Relaxed structures: Ni3Au2CuSn6

One point defect at a time was put into Ni3Au2CuSn6: Ni vacancy (next to 2 Au and 6 Sn); Cu-on-Sn antisite (site 2 of 3); Au vacancy. The perfect cell has 36 atoms. Its lattice was held, and the atoms relaxed.

Ni3Au2CuSn6 (P-3m1), relaxed in r2SCAN+rVV10:
{"group": "P-3m1", "cell": {"a": 4.066, "c": 15.643}, "sites": [["Au", "2c", 0, 0, 0.33], ["Cu", "1a", 0, 0, 0], ["Ni", "1b", 0, 0, 0.5], ["Ni", "2c", 0, 0, 0.1595], ["Sn", "2d", "1/3", "2/3", 0.2301], ["Sn", "2d", "1/3", "2/3", 0.5714], ["Sn", "2d", "1/3", "2/3", 0.9157]]}

A neutral Ni vacancy (next to 2 Au and 6 Sn) in Ni3Au2CuSn6 (P-3m1), 36-atom cell, relaxed in r2SCAN:
{"group": "P-31m", "cell": {"a": 7.074, "c": 15.718}, "sites": [["Au", "2e", 0, 0, 0.3317], ["Au", "4h", "1/3", "2/3", 0.3298], ["Cu", "1a", 0, 0, 0], ["Cu", "2c", "1/3", "2/3", 0], ["Ni", "2d", "1/3", "2/3", 0.5], ["Ni", "2e", 0, 0, 0.1581], ["Ni", "4h", "1/3", "2/3", 0.1596], ["Sn", "6k", 0, 0.3271, 0.5723], ["Sn", "6k", 0, 0.3315, 0.2306], ["Sn", "6k", 0, 0.3334, 0.9149]]}

A neutral Ni vacancy (next to 2 Au and 6 Sn) in Ni3Au2CuSn6 (P-3m1), 36-atom cell, relaxed in PBEsol:
{"group": "P-31m", "cell": {"a": 7.041, "c": 15.609}, "sites": [["Au", "2e", 0, 0, 0.3312], ["Au", "4h", "1/3", "2/3", 0.33], ["Cu", "1a", 0, 0, 0], ["Cu", "2c", "1/3", "2/3", 0], ["Ni", "2d", "1/3", "2/3", 0.5], ["Ni", "2e", 0, 0, 0.158], ["Ni", "4h", "1/3", "2/3", 0.1597], ["Sn", "6k", 0, 0.3262, 0.5724], ["Sn", "6k", 0, 0.3318, 0.2313], ["Sn", "6k", 0, 0.3333, 0.9155]]}

A neutral Ni vacancy (next to 2 Au and 6 Sn) in Ni3Au2CuSn6 (P-3m1), 36-atom cell, relaxed in r2SCAN+rVV10:
{"group": "P-31m", "cell": {"a": 7.043, "c": 15.643}, "sites": [["Au", "2e", 0, 0, 0.3316], ["Au", "4h", "1/3", "2/3", 0.33], ["Cu", "1a", 0, 0, 0], ["Cu", "2c", "1/3", "2/3", 0], ["Ni", "2d", "1/3", "2/3", 0.5], ["Ni", "2e", 0, 0, 0.1581], ["Ni", "4h", "1/3", "2/3", 0.1597], ["Sn", "6k", 0, 0.3264, 0.5721], ["Sn", "6k", 0, 0.3316, 0.2309], ["Sn", "6k", 0, 0.3334, 0.9152]]}

A neutral Cu-on-Sn antisite (site 2 of 3) in Ni3Au2CuSn6 (P-3m1), 36-atom cell, relaxed in r2SCAN:
{"group": "P31m", "cell": {"a": 7.074, "c": 15.718}, "sites": [["Au", "3c", 0, 0.6678, 0.6695], ["Au", "3c", 0, 0.6843, 0.3262], ["Cu", "1a", 0, 0, 0.2227], ["Cu", "3c", 0, 0.6638, 0.0015], ["Ni", "3c", 0, 0.6644, 0.498], ["Ni", "3c", 0, 0.6658, 0.8416], ["Ni", "3c", 0, 0.6682, 0.1603], ["Sn", "1a", 0, 0, 0.5686], ["Sn", "1a", 0, 0, 0.9171], ["Sn", "2b", "1/3", "2/3", 0.2332], ["Sn", "2b", "1/3", "2/3", 0.5701], ["Sn", "2b", "1/3", "2/3", 0.9175], ["Sn", "3c", 0, 0.3276, 0.0896], ["Sn", "3c", 0, 0.3326, 0.7707], ["Sn", "3c", 0, 0.3347, 0.4259]]}

A neutral Cu-on-Sn antisite (site 2 of 3) in Ni3Au2CuSn6 (P-3m1), 36-atom cell, relaxed in PBEsol:
{"group": "P31m", "cell": {"a": 7.041, "c": 15.609}, "sites": [["Au", "3c", 0, 0.6682, 0.6695], ["Au", "3c", 0, 0.6875, 0.326], ["Cu", "1a", 0, 0, 0.2222], ["Cu", "3c", 0, 0.6638, 0.0016], ["Ni", "3c", 0, 0.6649, 0.4979], ["Ni", "3c", 0, 0.6657, 0.8416], ["Ni", "3c", 0, 0.6672, 0.1603], ["Sn", "1a", 0, 0, 0.569], ["Sn", "1a", 0, 0, 0.9177], ["Sn", "2b", "1/3", "2/3", 0.2343], ["Sn", "2b", "1/3", "2/3", 0.571], ["Sn", "2b", "1/3", "2/3", 0.9182], ["Sn", "3c", 0, 0.327, 0.0895], ["Sn", "3c", 0, 0.3327, 0.7701], ["Sn", "3c", 0, 0.3369, 0.4249]]}

A neutral Cu-on-Sn antisite (site 2 of 3) in Ni3Au2CuSn6 (P-3m1), 36-atom cell, relaxed in r2SCAN+rVV10:
{"group": "P31m", "cell": {"a": 7.043, "c": 15.643}, "sites": [["Au", "3c", 0, 0.6678, 0.6695], ["Au", "3c", 0, 0.6852, 0.3263], ["Cu", "1a", 0, 0, 0.2229], ["Cu", "3c", 0, 0.6639, 0.0015], ["Ni", "3c", 0, 0.6647, 0.498], ["Ni", "3c", 0, 0.6658, 0.8415], ["Ni", "3c", 0, 0.6685, 0.1604], ["Sn", "1a", 0, 0, 0.5688], ["Sn", "1a", 0, 0, 0.9173], ["Sn", "2b", "1/3", "2/3", 0.2335], ["Sn", "2b", "1/3", "2/3", 0.5703], ["Sn", "2b", "1/3", "2/3", 0.9177], ["Sn", "3c", 0, 0.3279, 0.0893], ["Sn", "3c", 0, 0.3326, 0.7705], ["Sn", "3c", 0, 0.3354, 0.4257]]}

A neutral Au vacancy in Ni3Au2CuSn6 (P-3m1), 36-atom cell, relaxed in r2SCAN:
{"group": "P31m", "cell": {"a": 7.074, "c": 15.718}, "sites": [["Au", "1a", 0, 0, 0.67], ["Au", "2b", "1/3", "2/3", 0.3302], ["Au", "2b", "1/3", "2/3", 0.6692], ["Cu", "1a", 0, 0, 0.9999], ["Cu", "2b", "1/3", "2/3", 0.0006], ["Ni", "1a", 0, 0, 0.1589], ["Ni", "1a", 0, 0, 0.5001], ["Ni", "1a", 0, 0, 0.8405], ["Ni", "2b", "1/3", "2/3", 0.161], ["Ni", "2b", "1/3", "2/3", 0.499], ["Ni", "2b", "1/3", "2/3", 0.8404], ["Sn", "3c", 0, 0.3203, 0.2342], ["Sn", "3c", 0, 0.3329, 0.9164], ["Sn", "3c", 0, 0.3352, 0.5685], ["Sn", "3c", 0, 0.6639, 0.0866], ["Sn", "3c", 0, 0.667, 0.7696], ["Sn", "3c", 0, 0.6794, 0.4247]]}

A neutral Au vacancy in Ni3Au2CuSn6 (P-3m1), 36-atom cell, relaxed in PBEsol:
{"group": "P31m", "cell": {"a": 7.041, "c": 15.609}, "sites": [["Au", "1a", 0, 0, 0.6701], ["Au", "2b", "1/3", "2/3", 0.3301], ["Au", "2b", "1/3", "2/3", 0.6691], ["Cu", "1a", 0, 0, 0.9997], ["Cu", "2b", "1/3", "2/3", 0.0009], ["Ni", "1a", 0, 0, 0.1583], ["Ni", "1a", 0, 0, 0.5006], ["Ni", "1a", 0, 0, 0.8404], ["Ni", "2b", "1/3", "2/3", 0.1613], ["Ni", "2b", "1/3", "2/3", 0.4985], ["Ni", "2b", "1/3", "2/3", 0.8405], ["Sn", "3c", 0, 0.3179, 0.2359], ["Sn", "3c", 0, 0.333, 0.917], ["Sn", "3c", 0, 0.3355, 0.5692], ["Sn", "3c", 0, 0.6638, 0.0862], ["Sn", "3c", 0, 0.6668, 0.7689], ["Sn", "3c", 0, 0.6822, 0.4227]]}

A neutral Au vacancy in Ni3Au2CuSn6 (P-3m1), 36-atom cell, relaxed in r2SCAN+rVV10:
{"group": "P31m", "cell": {"a": 7.043, "c": 15.643}, "sites": [["Au", "1a", 0, 0, 0.6699], ["Au", "2b", "1/3", "2/3", 0.3302], ["Au", "2b", "1/3", "2/3", 0.6692], ["Cu", "1a", 0, 0, 0.9999], ["Cu", "2b", "1/3", "2/3", 0.0007], ["Ni", "1a", 0, 0, 0.159], ["Ni", "1a", 0, 0, 0.5], ["Ni", "1a", 0, 0, 0.8405], ["Ni", "2b", "1/3", "2/3", 0.1612], ["Ni", "2b", "1/3", "2/3", 0.4988], ["Ni", "2b", "1/3", "2/3", 0.8404], ["Sn", "3c", 0, 0.3192, 0.2351], ["Sn", "3c", 0, 0.3329, 0.9166], ["Sn", "3c", 0, 0.3353, 0.5687], ["Sn", "3c", 0, 0.6639, 0.0864], ["Sn", "3c", 0, 0.6669, 0.7694], ["Sn", "3c", 0, 0.6806, 0.4238]]}
